Relaxed structures: SnPtSe4

In SnPtSe4, every Se atom was replaced by S or Te. Each began in the structure of SnPtSe4, and the atoms and the lattice relaxed within its symmetry.

SnPtSe4 (Imma), relaxed in r2SCAN+rVV10:
{"group": "Imma", "cell": {"a": 7.45, "b": 7.62, "c": 10.531}, "sites": [["Pt", "4d", 0.25, 0.25, 0.75], ["Se", "8h", 0, 0.0274, 0.7464], ["Se", "8i", 0.243, 0.25, 0.5102], ["Sn", "4a", 0, 0, 0]]}

SnPtS4 (Imma), relaxed in r2SCAN+rVV10:
{"group": "Imma", "cell": {"a": 7.104, "b": 7.295, "c": 10.087}, "sites": [["Pt", "4d", 0.25, 0.25, 0.75], ["S", "8h", 0, 0.0299, 0.7485], ["S", "8i", 0.2465, 0.25, 0.5121], ["Sn", "4a", 0, 0, 0]]}
